Computed properties of ScInGeSiO7 (P1)

This crystal was derived from Sc2GeSiO7 (Cm; itself made from Y2Si2O7 by substitution) by replacing 50% of the Sc by In in an ordered pattern.

Method
We optimised the atoms and lattice with plane-wave PBEsol in VASP. We then ran r2SCAN (VASP) on the result. For comparison we relaxed it with the machine-learned potential MACE-MPA-0.

Computing times, on virtual CPUs of a shared server
Method | k-points | One run
PBEsol (VASP) | 5×5×6 | 3.5 min on 2 CPUs
r2SCAN (VASP) | 5×5×6 | 7.9 min on 2 CPUs
MACE-MPA-0 | n/a | under 1 s on 1 CPU
One run is the wall time to compute the 11-atom cell from scratch, at fixed geometry with those k-points, plus any analysis of its bands, orbitals and charges, which differs between methods.

Properties
Property | Method and value
Band gap (eV) | PBEsol gives 3.31, r2SCAN gives 4.02
Formation energy (eV/atom) | PBEsol gives −2.490, MACE-MPA-0 gives −2.548
Volume per atom (Å³) | PBEsol gives 12.24, MACE-MPA-0 gives 12.68
Bulk modulus (GPa) | MACE-MPA-0 gives 139
Harmonic-mean electron mass (m_e) | PBEsol gives 0.430
Harmonic-mean hole mass (m_e) | PBEsol gives 2.00

In PBEsol the gap is direct; the valence edge is mainly O p; the conduction edge is mainly In s and O s.

Stability
At 0 K, MACE-MPA-0 finds no imaginary vibration in a supercell of 22 atoms.

Structure
The crystal is triclinic (P1). Its primitive cell in fractional coordinates:
a, b, c = 5.443, 5.448, 4.832 Å; α, β, γ = 97.77°, 97.1°, 105.81°
O 0.0874 0.3937 0.2127
O 0.5815 0.9182 0.7915
O 0.9364 0.5943 0.7897
O 0.3824 0.0672 0.218
O 0.0018 0.0262 0.5277
O 0.411 0.4138 0.702
O 0.6056 0.6068 0.2531
Si 0.2256 0.2264 0.4102
In 0.6941 0.303 0.9979
Sc 0.3094 0.688 0.0024
Ge 0.7648 0.7623 0.5948